Relaxed structures: Cs2O

One point defect at a time was put into Cs2O: Cs interstitial; Li interstitial. The perfect cell has 36 atoms. Its lattice was held, and the atoms relaxed.

A neutral Cs interstitial in Cs2O (R-3m), 36-atom cell, relaxed in PBEsol (VASP):
37
Lattice="-6.1875 -5.9539 6.883 6.1875 -5.9539 6.883 -6.1875 8.3354 6.883" pbc="T T T"
O -0.098 0.092 0.702
Cs 0.196 -0.825 5.133
Cs -4.141 -0.255 5.177
Cs -2.123 -3.742 5.539
Cs 2.196 -3.814 5.58
O -1.85 0.881 6.239
O -4.191 4.881 6.861
O 2.019 -6.131 7.144
O 0.076 -2.679 7.08
O -4.098 -2.445 7.063
Cs -3.832 2.29 7.897
Cs -1.981 -1.116 8.272
Cs 1.973 -1.087 8.305
Cs -6.121 -1.002 8.411
Cs -0.067 -4.918 8.607
Cs -6.154 5.743 8.614
Cs 3.872 -4.754 8.696
Cs -4.028 -4.703 8.75
Cs -6.55 -3.601 11.447
Cs -8.691 -1.077 11.789
Cs -3.659 -2.011 11.972
Cs -2.028 -6.083 12.088
Cs 0.048 -2.333 12.183
Cs -6.08 1.371 12.245
Cs -0.099 -9.508 12.644
Cs -1.943 1.268 12.627
Cs -10.649 1.616 12.621
O -4.271 -4.645 12.911
O -6.301 -1.32 13.138
O 0.043 -4.767 13.504
O -1.996 -1.238 13.923
O -8.264 2.221 13.867
O -2.152 -8.242 14.009
Cs -6.116 -3.645 14.796
Cs -2.106 -3.747 14.991
Cs -4.262 -0.242 15.246
Cs -8.182 -0.132 15.23

A neutral Li interstitial in Cs2O (R-3m), 36-atom cell, spin-polarized, relaxed in PBEsol (VASP):
37
Lattice="-6.1875 -5.9539 6.883 6.1875 -5.9539 6.883 -6.1875 8.3354 6.883" pbc="T T T"
Cs -1.622 1.374 2.144
Cs 1.915 -3.23 4.998
Cs -2.178 -3.399 5.259
Cs 0.005 0.2 5.582
Cs -4.097 0.077 5.742
Li 3.792 -4.954 6.484
O -0.071 -2.285 6.741
O 5.551 -5.836 6.856
O -4.138 4.918 7.039
O -4.168 -2.417 7.113
O -2.009 1.301 7.242
O -6.153 1.079 7.453
Cs 0.192 -4.812 7.865
Cs -3.976 -4.863 8.296
Cs -6.312 6.067 8.403
Cs 1.996 -1.427 8.454
Cs -1.966 -1.262 8.507
Cs -6.07 -1.276 8.701
Cs -4.044 2.528 8.736
Cs -6.231 1.12 11.937
Cs -1.964 0.816 11.956
Cs -10.441 1.129 12.233
Cs 0.037 -9.458 12.319
Cs -4.047 -2.535 12.381
Cs -8.29 -2.371 12.461
Cs 0.054 -2.576 12.579
Cs -1.974 -6.04 12.71
O -3.958 2.487 12.866
O -8.339 2.434 13.394
O -6.106 -1.127 13.694
O -2.268 -8.961 13.841
O -2.059 -1.298 13.877
O -4.083 -4.848 14.082
Cs -4.062 0.26 14.993
Cs -8.123 0.162 15.2
Cs -6.108 -3.414 15.464
Cs -2.122 -3.529 15.593
